Relaxed structures: HgI

The crystal structure of HgI at 0.5 GPa was changed from I4/mmm to wurtzite, zinc blende or CsCl type. The composition was held, and the atoms and the lattice relaxed at 0.5 GPa within each structure's symmetry.

HgI (I4/mmm), at 0.5 GPa, relaxed in r2SCAN+D3(BJ) (VASP):
{"group": "I4/mmm", "cell": {"a": 4.868, "c": 11.759}, "sites": [["Hg", "4e", 0, 0, 0.1116], ["I", "4e", 0, 0, 0.3475]]}

HgI (I4/mmm), at 0.5 GPa, relaxed in rev-vdW-DF2 (Quantum ESPRESSO):
{"group": "I4/mmm", "cell": {"a": 4.863, "c": 11.804}, "sites": [["Hg", "4e", 0, 0, 0.1121], ["I", "4e", 0, 0, 0.3494]]}

HgI (I4/mmm), at 0.5 GPa, relaxed in r2SCAN+D4 (VASP):
{"group": "I4/mmm", "cell": {"a": 4.885, "c": 11.768}, "sites": [["Hg", "4e", 0, 0, 0.1116], ["I", "4e", 0, 0, 0.3473]]}

HgI (I4/mmm), at 0.5 GPa, relaxed in LDA (SIESTA):
{"group": "I4/mmm", "cell": {"a": 4.531, "c": 11.763}, "sites": [["Hg", "4e", 0, 0, 0.1114], ["I", "4e", 0, 0, 0.3522]]}

HgI (P63mc), at 0.5 GPa, relaxed in r2SCAN+D3(BJ) (VASP):
{"group": "P6_3mc", "cell": {"a": 4.17, "c": 9.863}, "sites": [["Hg", "2b", "1/3", "2/3", 0.0396], ["I", "2b", "1/3", "2/3", 0.3364]]}

HgI (P63mc), at 0.5 GPa, relaxed in rev-vdW-DF2 (Quantum ESPRESSO):
{"group": "P6_3mc", "cell": {"a": 4.202, "c": 9.914}, "sites": [["Hg", "2b", "1/3", "2/3", 0.0393], ["I", "2b", "1/3", "2/3", 0.3367]]}

HgI (P63mc), at 0.5 GPa, relaxed in r2SCAN+D4 (VASP):
{"group": "P6_3mc", "cell": {"a": 4.193, "c": 9.861}, "sites": [["Hg", "2b", "1/3", "2/3", 0.0393], ["I", "2b", "1/3", "2/3", 0.3367]]}

HgI (P63mc), at 0.5 GPa, relaxed in LDA (SIESTA):
{"group": "P6_3mc", "cell": {"a": 3.864, "c": 9.863}, "sites": [["Hg", "2b", "1/3", "2/3", 0.0426], ["I", "2b", "1/3", "2/3", 0.3334]]}

HgI (F-43m), at 0.5 GPa, relaxed in r2SCAN+D3(BJ) (VASP):
{"group": "F-43m", "cell": {"a": 7.105}, "sites": [["Hg", "4a", 0, 0, 0], ["I", "4d", 0.25, 0.25, 0.75]]}

HgI (F-43m), at 0.5 GPa, relaxed in rev-vdW-DF2 (Quantum ESPRESSO):
{"group": "F-43m", "cell": {"a": 7.141}, "sites": [["Hg", "4a", 0, 0, 0], ["I", "4d", 0.25, 0.25, 0.75]]}

HgI (F-43m), at 0.5 GPa, relaxed in r2SCAN+D4 (VASP):
{"group": "F-43m", "cell": {"a": 7.119}, "sites": [["Hg", "4a", 0, 0, 0], ["I", "4d", 0.25, 0.25, 0.75]]}

HgI (F-43m), at 0.5 GPa, relaxed in LDA (SIESTA):
{"group": "F-43m", "cell": {"a": 6.88}, "sites": [["Hg", "4a", 0, 0, 0], ["I", "4d", 0.25, 0.25, 0.75]]}

HgI (Pm-3m), at 0.5 GPa, relaxed in r2SCAN+D3(BJ) (VASP):
{"group": "Pm-3m", "cell": {"a": 3.91}, "sites": [["Hg", "1a", 0, 0, 0], ["I", "1b", 0.5, 0.5, 0.5]]}

HgI (Pm-3m), at 0.5 GPa, relaxed in rev-vdW-DF2 (Quantum ESPRESSO):
{"group": "Pm-3m", "cell": {"a": 3.927}, "sites": [["Hg", "1a", 0, 0, 0], ["I", "1b", 0.5, 0.5, 0.5]]}

HgI (Pm-3m), at 0.5 GPa, relaxed in r2SCAN+D4 (VASP):
{"group": "Pm-3m", "cell": {"a": 3.921}, "sites": [["Hg", "1a", 0, 0, 0], ["I", "1b", 0.5, 0.5, 0.5]]}

HgI (Pm-3m), at 0.5 GPa, relaxed in LDA (SIESTA):
{"group": "Pm-3m", "cell": {"a": 3.766}, "sites": [["Hg", "1a", 0, 0, 0], ["I", "1b", 0.5, 0.5, 0.5]]}
